Relaxed structures: ZnSe

Biaxial strain was applied to ZnSe in the (0001) plane. Positive strain is tensile. The atoms and the rest of the lattice relaxed, so that the only stress is the imposed one.

ZnSe (P63mc), +1% biaxial strain in the (0001) plane, relaxed in PBEsol (VASP):
{"group": "P6_3mc", "cell": {"a": 4.019, "c": 6.5}, "sites": [["Se", "2b", "1/3", "2/3", 0.3759], ["Zn", "2b", "1/3", "2/3", 0.9991]]}

ZnSe (P63mc), +2% biaxial strain in the (0001) plane, relaxed in PBEsol (VASP):
{"group": "P6_3mc", "cell": {"a": 4.059, "c": 6.46}, "sites": [["Se", "2b", "1/3", "2/3", 0.3773], ["Zn", "2b", "1/3", "2/3", 0.9977]]}

ZnSe (P63mc), +3% biaxial strain in the (0001) plane, relaxed in PBEsol (VASP):
{"group": "P6_3mc", "cell": {"a": 4.099, "c": 6.422}, "sites": [["Se", "2b", "1/3", "2/3", 0.3786], ["Zn", "2b", "1/3", "2/3", 0.9964]]}

ZnSe (P63mc), +3% biaxial strain in the (0001) plane, other dimensions held, relaxed in PBEsol (VASP):
{"group": "P6_3mc", "cell": {"a": 4.099, "c": 6.54}, "sites": [["Se", "2b", "1/3", "2/3", 0.3769], ["Zn", "2b", "1/3", "2/3", 0.9981]]}
